Relaxed structures: Sr3ZrHfTiO9

Hydrostatic pressure was applied to Sr3ZrHfTiO9. The atoms and the lattice relaxed at each pressure.

Sr3ZrHfTiO9 (Amm2), unstable to distortion according to a learned potential, relaxed in LDA (VASP):
{"group": "Amm2", "cell": {"a": 4.008, "b": 5.666, "c": 17.097}, "sites": [["Hf", "2b", 0.5, 0, 0.3315], ["O", "2a", 0, 0, 0.0152], ["O", "2a", 0, 0, 0.3205], ["O", "2a", 0, 0, 0.6671], ["O", "4e", 0.5, 0.2363, 0.5865], ["O", "4e", 0.5, 0.2385, 0.7471], ["O", "4e", 0.5, 0.2486, 0.4159], ["Sr", "2a", 0, 0, 0.1668], ["Sr", "2a", 0, 0, 0.5138], ["Sr", "2a", 0, 0, 0.8189], ["Ti", "2b", 0.5, 0, 0.6666], ["Zr", "2b", 0.5, 0, 0.0005]]}

Sr3ZrHfTiO9 (Amm2), at 5 GPa, relaxed in LDA (VASP):
{"group": "Amm2", "cell": {"a": 3.973, "b": 5.618, "c": 16.951}, "sites": [["Hf", "2b", 0.5, 0, 0.3313], ["O", "2a", 0, 0, 0.0155], ["O", "2a", 0, 0, 0.3206], ["O", "2a", 0, 0, 0.6671], ["O", "4e", 0.5, 0.2364, 0.5864], ["O", "4e", 0.5, 0.2386, 0.7471], ["O", "4e", 0.5, 0.2487, 0.4159], ["Sr", "2a", 0, 0, 0.1668], ["Sr", "2a", 0, 0, 0.5126], ["Sr", "2a", 0, 0, 0.82], ["Ti", "2b", 0.5, 0, 0.6666], ["Zr", "2b", 0.5, 0, 0.0007]]}

Sr3ZrHfTiO9 (Amm2), at 10 GPa, relaxed in LDA (VASP):
{"group": "Amm2", "cell": {"a": 3.941, "b": 5.574, "c": 16.824}, "sites": [["Hf", "2b", 0.5, 0, 0.3311], ["O", "2a", 0, 0, 0.0159], ["O", "2a", 0, 0, 0.3206], ["O", "2a", 0, 0, 0.6671], ["O", "4e", 0.5, 0.2365, 0.5864], ["O", "4e", 0.5, 0.2387, 0.7471], ["O", "4e", 0.5, 0.2488, 0.4159], ["Sr", "2a", 0, 0, 0.1668], ["Sr", "2a", 0, 0, 0.5117], ["Sr", "2a", 0, 0, 0.8208], ["Ti", "2b", 0.5, 0, 0.6665], ["Zr", "2b", 0.5, 0, 0.0008]]}

Sr3ZrHfTiO9 (Amm2), at 20 GPa, relaxed in LDA (VASP):
{"group": "Amm2", "cell": {"a": 3.884, "b": 5.499, "c": 16.611}, "sites": [["Hf", "2b", 0.5, 0, 0.3309], ["O", "2a", 0, 0, 0.0169], ["O", "2a", 0, 0, 0.3203], ["O", "2a", 0, 0, 0.6672], ["O", "4e", 0.5, 0.2364, 0.5862], ["O", "4e", 0.5, 0.2388, 0.747], ["O", "4e", 0.5, 0.249, 0.4158], ["Sr", "2a", 0, 0, 0.167], ["Sr", "2a", 0, 0, 0.5105], ["Sr", "2a", 0, 0, 0.8219], ["Ti", "2b", 0.5, 0, 0.6665], ["Zr", "2b", 0.5, 0, 0.001]]}
